Relaxed structures: YIn3

In YIn3, every Y atom was replaced by Sc, La or Lu. Each began in the structure of YIn3, and the atoms and the lattice relaxed within its symmetry.

YIn3 (Pm-3m), relaxed in rSCAN (GPAW):
{"group": "Pm-3m", "cell": {"a": 4.606}, "sites": [["In", "3c", 0, 0.5, 0.5], ["Y", "1a", 0, 0, 0]]}

ScIn3 (Pm-3m), relaxed in PBEsol (VASP):
{"group": "Pm-3m", "cell": {"a": 4.454}, "sites": [["In", "3c", 0, 0.5, 0.5], ["Sc", "1a", 0, 0, 0]]}

ScIn3 (Pm-3m), relaxed in rSCAN (GPAW):
{"group": "Pm-3m", "cell": {"a": 4.484}, "sites": [["In", "3c", 0, 0.5, 0.5], ["Sc", "1a", 0, 0, 0]]}

LaIn3 (Pm-3m), relaxed in PBEsol (VASP):
{"group": "Pm-3m", "cell": {"a": 4.704}, "sites": [["In", "3c", 0, 0.5, 0.5], ["La", "1a", 0, 0, 0]]}

LaIn3 (Pm-3m), relaxed in PBE (GPAW):
{"group": "Pm-3m", "cell": {"a": 4.788}, "sites": [["In", "3c", 0, 0.5, 0.5], ["La", "1a", 0, 0, 0]]}

LaIn3 (Pm-3m), relaxed in rSCAN (GPAW):
{"group": "Pm-3m", "cell": {"a": 4.759}, "sites": [["In", "3c", 0, 0.5, 0.5], ["La", "1a", 0, 0, 0]]}

LuIn3 (Pm-3m), relaxed in PBEsol (VASP):
{"group": "Pm-3m", "cell": {"a": 4.524}, "sites": [["In", "3c", 0, 0.5, 0.5], ["Lu", "1a", 0, 0, 0]]}

LuIn3 (Pm-3m), relaxed in PBE (GPAW):
{"group": "Pm-3m", "cell": {"a": 4.605}, "sites": [["In", "3c", 0, 0.5, 0.5], ["Lu", "1a", 0, 0, 0]]}

LuIn3 (Pm-3m), relaxed in PW91 (SIESTA):
{"group": "Pm-3m", "cell": {"a": 4.612}, "sites": [["In", "3c", 0, 0.5, 0.5], ["Lu", "1a", 0, 0, 0]]}

ScIn3 (Pm-3m), held on the lattice of YIn3, relaxed in PBEsol (VASP):
{"group": "Pm-3m", "cell": {"a": 4.566}, "sites": [["In", "3c", 0, 0.5, 0.5], ["Sc", "1a", 0, 0, 0]]}

ScIn3 (Pm-3m), held on the lattice of YIn3, relaxed in PBE (GPAW):
{"group": "Pm-3m", "cell": {"a": 4.643}, "sites": [["In", "3c", 0, 0.5, 0.5], ["Sc", "1a", 0, 0, 0]]}

ScIn3 (Pm-3m), held on the lattice of YIn3, relaxed in rSCAN (GPAW):
{"group": "Pm-3m", "cell": {"a": 4.606}, "sites": [["In", "3c", 0, 0.5, 0.5], ["Sc", "1a", 0, 0, 0]]}
